Relaxed structures: WMo2Ge4Si2

The amount of C in WMo2Ge4Si2 was varied, by putting it in place of one Ge atom (next to 4 Ge, 2 Mo, 1 Si and 3 W) in cells of 27 and 9 atoms. In each cell the atoms and the lattice relaxed.

WMo2Ge4Si2 (Fmm2), relaxed in HSE06:
{"group": "Fmm2", "cell": {"a": 4.63, "b": 8.041, "c": 13.872}, "sites": [["Ge", "8c", 0, 0.1636, 0.8313], ["Ge", "8c", 0, 0.1637, 0.5018], ["Mo", "4a", 0, 0, 0.3307], ["Mo", "4a", 0, 0, 0.667], ["Si", "8c", 0, 0.1595, 0.1669], ["W", "4a", 0, 0, 0.0023]]}

C substituting for Ge (next to 4 Ge, 2 Mo, 1 Si and 3 W) in WMo2Ge4Si2 (Fmm2), 8.33% C, relaxed in r2SCAN:
27
Lattice="0 4.0661 6.9062 0 4.0761 -6.9122 -6.8803 -4.0711 0.003" pbc="T T T"
Mo -4.562 0.053 -4.58
Ge -2.281 1.392 -4.571
Ge 0 5.438 -4.553
Si -4.581 -1.264 -2.304
Mo -2.324 0.055 -2.29
Si -4.601 1.355 -2.312
Si -2.299 2.807 -2.306
Mo 0 4.103 -2.301
Si -2.279 5.426 -2.315
Ge 0 2.591 -0.067
W -4.741 0.071 -0.031
W 0 0.099 -0.029
Ge -2.377 1.36 -0.015
Ge -4.78 2.719 -0.039
W -2.14 4.142 -0.034
C 0 4.603 -0.001
Ge -4.503 5.431 -0.018
Ge -2.1 6.791 -0.042
Ge 0 6.814 2.216
Ge -4.582 -1.3 2.336
Mo -2.319 0.048 2.329
Ge -4.599 1.387 2.338
Ge -2.298 2.771 2.333
Mo 0 4.098 2.337
Mo -4.557 0.05 4.62
Si 0 5.391 4.554
Si 0 2.777 4.695

C substituting for Ge (next to 4 Ge, 2 Mo, 1 Si and 3 W) in WMo2Ge4Si2 (Fmm2), 8.33% C, relaxed in PBEsol:
27
Lattice="0 4.0598 6.8617 0 4.0723 -6.8691 -6.8453 -4.066 0.0037" pbc="T T T"
Mo -4.547 0.048 -4.547
Ge -2.274 1.39 -4.545
Ge 0 5.431 -4.517
Si -4.561 -1.271 -2.288
Mo -2.303 0.049 -2.281
Si -4.572 1.358 -2.299
Si -2.284 2.795 -2.291
Mo 0 4.107 -2.262
Si 0 6.829 -2.194
W -4.697 0.067 -0.03
W 0 0.1 -0.03
Ge -2.361 1.359 -0.015
Ge 0 2.607 -0.045
Ge -4.745 2.711 -0.036
W -2.148 4.133 -0.034
C 0 4.651 -0.009
Ge -4.485 5.425 -0.019
Ge -2.1 6.777 -0.039
Ge 0 6.795 2.189
Ge -4.56 -1.303 2.316
Mo -2.298 0.041 2.318
Ge -4.572 1.383 2.32
Ge -2.285 2.763 2.313
Mo 0 4.096 2.292
Si 0 5.389 4.522
Mo -4.542 0.043 4.584
Si -2.273 1.351 4.566

C substituting for Ge (next to 4 Ge, 2 Mo, 1 Si and 3 W) in WMo2Ge4Si2 (Fmm2), 8.33% C, relaxed in HSE06:
27
Lattice="0 4.0556 6.8825 0 4.0636 -6.8872 -6.8538 -4.0596 0.0024" pbc="T T T"
Mo -4.538 0.052 -4.571
Ge -2.274 1.382 -4.551
Ge 0 5.416 -4.538
Si -4.565 -1.259 -2.298
Mo -2.321 0.054 -2.274
Si -4.582 1.345 -2.31
Si -2.289 2.801 -2.301
Mo 0 4.086 -2.302
Si -2.272 5.405 -2.312
Ge 0 2.589 -0.066
W -4.743 0.082 -0.029
W 0 0.106 -0.027
Ge -2.373 1.353 -0.012
Ge -4.784 2.71 -0.038
W -2.111 4.142 -0.031
C 0 4.605 -0.009
Ge -4.481 5.413 -0.015
Ge -2.07 6.77 -0.04
Ge 0 6.793 2.203
Ge -4.567 -1.292 2.33
Mo -2.316 0.048 2.313
Ge -4.58 1.378 2.334
Ge -2.287 2.768 2.328
Mo 0 4.08 2.343
Si 0 5.372 4.539
Mo -4.533 0.05 4.611
Si 0 2.766 4.683

C substituting for Ge (next to 4 Ge, 2 Mo, 1 Si and 3 W) in WMo2Ge4Si2 (Fmm2), 25% C, relaxed in r2SCAN:
9
Lattice="4.4351 0 0 -2.2175 -4.1796 0.013 -2.2175 0.022 -6.7693" pbc="T T T"
C -2.218 -3.579 -6.748
Ge 2.218 -1.283 -4.583
Mo -2.218 -4.026 -4.508
Ge 0 -2.663 -4.439
Si 2.218 -2.709 -2.294
Mo 0 -4.013 -2.191
Si 0 -1.262 -2.167
Ge 2.218 -1.459 -0.051
W 2.218 -3.995 -0.019

C substituting for Ge (next to 4 Ge, 2 Mo, 1 Si and 3 W) in WMo2Ge4Si2 (Fmm2), 25% C, relaxed in PBEsol:
9
Lattice="4.4165 0 0 -2.2082 -4.1686 0.0145 -2.2082 0.0246 -6.7187" pbc="T T T"
C -2.208 -3.524 -6.698
Ge 2.208 -1.291 -4.569
Mo -2.208 -4.02 -4.49
Ge 0 -2.663 -4.4
Si 2.208 -2.701 -2.28
Mo 0 -4.006 -2.162
Si 0 -1.278 -2.132
W 2.208 -3.982 -0.016
Ge 2.208 -1.448 -0.04

C substituting for Ge (next to 4 Ge, 2 Mo, 1 Si and 3 W) in WMo2Ge4Si2 (Fmm2), 25% C, relaxed in HSE06:
9
Lattice="4.4163 0 0 -2.2082 -4.1517 0.0126 -2.2082 0.0213 -6.7489" pbc="T T T"
C -2.208 -3.522 -6.732
Ge 2.208 -1.28 -4.575
Mo -2.208 -4.007 -4.496
Ge 0 -2.658 -4.419
Si 2.208 -2.701 -2.294
Mo 0 -3.994 -2.184
Si 0 -1.261 -2.156
W 2.208 -3.959 -0.018
Ge 2.208 -1.443 -0.047
